Relaxed structures: TaB2

Hydrostatic pressure was applied to TaB2. The atoms and the lattice relaxed at each pressure.

TaB2 (P6/mmm), at 2 GPa, relaxed in PBE (Quantum ESPRESSO):
{"group": "P6/mmm", "cell": {"a": 3.09, "c": 3.319}, "sites": [["B", "2d", "1/3", "2/3", 0.5], ["Ta", "1a", 0, 0, 0]]}

TaB2 (P6/mmm), at 2 GPa, relaxed in SCAN (GPAW):
{"group": "P6/mmm", "cell": {"a": 3.065, "c": 3.302}, "sites": [["B", "2d", "1/3", "2/3", 0.5], ["Ta", "1a", 0, 0, 0]]}

TaB2 (P6/mmm), at 4 GPa, relaxed in PBE (Quantum ESPRESSO):
{"group": "P6/mmm", "cell": {"a": 3.084, "c": 3.31}, "sites": [["B", "2d", "1/3", "2/3", 0.5], ["Ta", "1a", 0, 0, 0]]}

TaB2 (P6/mmm), at 4 GPa, relaxed in SCAN (GPAW):
{"group": "P6/mmm", "cell": {"a": 3.06, "c": 3.293}, "sites": [["B", "2d", "1/3", "2/3", 0.5], ["Ta", "1a", 0, 0, 0]]}

TaB2 (P6/mmm), at 6 GPa, relaxed in PBE (Quantum ESPRESSO):
{"group": "P6/mmm", "cell": {"a": 3.078, "c": 3.302}, "sites": [["B", "2d", "1/3", "2/3", 0.5], ["Ta", "1a", 0, 0, 0]]}

TaB2 (P6/mmm), at 6 GPa, relaxed in SCAN (GPAW):
{"group": "P6/mmm", "cell": {"a": 3.055, "c": 3.285}, "sites": [["B", "2d", "1/3", "2/3", 0.5], ["Ta", "1a", 0, 0, 0]]}
